Crystal record: Mg3Mn3In2 (C2)

The starting structure is that of Mg3In (R-3m), with the Mg on one of its sites replaced by Mn.

VASP relaxed the atoms and the lattice in PBE, with PBE PAW potentials (Mg, Mn_pv, In_d), a 520 eV cutoff, Gaussian smearing of 0.1 eV and 5×5×5 k-points along the computed cell's own vectors. The spins are collinear and spin–orbit coupling is left out, so no moment has an orbital part. An atom's moment is the part within a sphere round it, so the atoms' moments needn't add up to the cell's. In a test, such moments on V to Ni lay typically 0.2 to 0.4 μB from measured ordered moments. In a test, a search of spin orders like the one below ended with antiparallel spins for three in four known antiferromagnets, and with parallel ones for seven in eight ferromagnets.

Computing times, on virtual CPUs of a shared server
Method | k-points | Work | Runs | Total CPU time
PBE (VASP) | 5×5×5 | 1 cell of 16 atoms, relaxed | 9 | 7 h
A total includes any relaxation, mostly from another method's geometry, and further runs for band edges, spin states, other properties or references, whose cells and meshes can differ.

The relaxed crystal lies within 0.1 Å of the higher symmetry C2/m. In a test of crystals so near a higher symmetry, about one in twenty had stopped over 1 meV per atom short of its minimum. The PBE formation energy is against the pure elements, each relaxed by the same method, and has no fitted corrections. In a test on known compounds, such values lay typically 0.05 eV per atom from measured enthalpies, and over 0.18 in one case of ten.

Net spin moment of the 16-atom cell: PBE gives 0.00 μB
Formation energy: PBE gives 0.154 eV/atom
Volume: PBE gives 18.75 Å³ per atom

In PBE the state given has antiparallel spins that cancel, and no gap or one of under 0.1 eV. Its spins started with sizes of 4 μB on Mn. The crystal was first relaxed from a start with parallel spins, and two other patterns of signs were then tried at that geometry. The lower lay 6 meV per atom of Mn below the first state, so it was relaxed in its turn and is the one given. The first had parallel spins, with a net moment of 19.82 μB for this cell. So small a difference leaves the true order open. The relaxation kept the symmetry of the atoms and their starting spins. Any distortions of under 0.02 Å were then averaged out. The crystal started in the space group R-3m and ended in C2. That change may belong to this one state at 0 K, and need not be seen in a sample.

As the formation energy is positive, the crystal is unstable against its elements in this method.

The crystal is monoclinic (C2). Its 16-atom cell in JSON:
{"lattice_angstrom": [[2.9794, 5.2655, 0.0236], [-2.9794, 5.2655, 0.0236], [0.0, -3.4663, 9.5481]], "species": ["Mg", "Mg", "Mg", "Mg", "Mg", "Mg", "Mn", "Mn", "Mn", "Mn", "Mn", "Mn", "In", "In", "In", "In"], "fractional": [[0.29, 0.7852, 0.8656], [0.7826, 0.7852, 0.8674], [0.7797, 0.2925, 0.8619], [0.7075, 0.2203, 0.1381], [0.2148, 0.2174, 0.1326], [0.2148, 0.71, 0.1344], [0.8254, 0.3896, 0.6104], [0.3819, 0.3792, 0.6148], [0.388, 0.8165, 0.6134], [0.1835, 0.612, 0.3866], [0.6208, 0.6181, 0.3852], [0.6104, 0.1746, 0.3896], [0.8673, 0.8645, 0.6026], [0.1355, 0.1327, 0.3974], [0.2764, 0.2784, 0.8406], [0.7216, 0.7236, 0.1594]]}

Spin moments in μB, in the same order of atoms:
PBE: 0.01 0.00 −0.02 0.02 0.00 −0.01 3.30 3.29 −3.23 3.23 −3.29 −3.30 −0.01 0.01 −0.02 0.02